Relaxed structures: Nb2CAl

In Nb2CAl, one C atom in 7 was replaced by B, N or P. All runs used one cell of 28 atoms, in which the atoms and the lattice relaxed.

Nb2CAl (R-3m), relaxed in PBE (Quantum ESPRESSO):
{"group": "R-3m", "cell": {"a": 3.127, "c": 21.128}, "sites": [["Al", "3b", 0, 0, 0.5], ["C", "3a", 0, 0, 0], ["Nb", "6c", 0, 0, 0.2759]]}

Nb2CAl (R-3m), relaxed in r2SCAN (VASP):
{"group": "R-3m", "cell": {"a": 3.13, "c": 21.172}, "sites": [["Al", "3b", 0, 0, 0.5], ["C", "3a", 0, 0, 0], ["Nb", "6c", 0, 0, 0.2753]]}

B substituting for C in Nb2CAl (R-3m), 1 in 7, relaxed in PBE (Quantum ESPRESSO):
{"group": "R-3", "cell": {"a": 8.296, "c": 21.124}, "sites": [["Al", "3b", 0, 0, 0.5], ["Al", "18f", 0.0503, 0.8124, 0.1667], ["B", "3a", 0, 0, 0], ["C", "18f", 0.0469, 0.8092, 0.6666], ["Nb", "6c", 0, 0, 0.276], ["Nb", "18f", 0.0462, 0.8083, 0.3907], ["Nb", "18f", 0.0488, 0.8067, 0.9416]]}

N substituting for C in Nb2CAl (R-3m), 1 in 7, relaxed in PBE (Quantum ESPRESSO):
{"group": "R-3", "cell": {"a": 8.261, "c": 21.139}, "sites": [["Al", "3b", 0, 0, 0.5], ["Al", "18f", 0.045, 0.2382, 0.1668], ["C", "18f", 0.0478, 0.2381, 0.6667], ["N", "3a", 0, 0, 0], ["Nb", "6c", 0, 0, 0.2759], ["Nb", "18f", 0.0474, 0.2373, 0.9428], ["Nb", "18f", 0.0483, 0.2383, 0.3908]]}

P substituting for C in Nb2CAl (R-3m), 1 in 7, relaxed in PBE (Quantum ESPRESSO):
{"group": "R-3", "cell": {"a": 8.396, "c": 21.147}, "sites": [["Al", "3b", 0, 0, 0.5], ["Al", "18f", 0.0561, 0.237, 0.1659], ["C", "18f", 0.0439, 0.2344, 0.6663], ["Nb", "6c", 0, 0, 0.2761], ["Nb", "18f", 0.0453, 0.2371, 0.3903], ["Nb", "18f", 0.0534, 0.2578, 0.9401], ["P", "3a", 0, 0, 0]]}

P substituting for C in Nb2CAl (R-3m), 1 in 7, relaxed in r2SCAN (VASP):
{"group": "R-3", "cell": {"a": 8.4, "c": 21.186}, "sites": [["Al", "3b", 0, 0, 0.5], ["Al", "18f", 0.0572, 0.8199, 0.1661], ["C", "18f", 0.0438, 0.8092, 0.6662], ["Nb", "6c", 0, 0, 0.2755], ["Nb", "18f", 0.045, 0.808, 0.3909], ["Nb", "18f", 0.0536, 0.7965, 0.9395], ["P", "3a", 0, 0, 0]]}
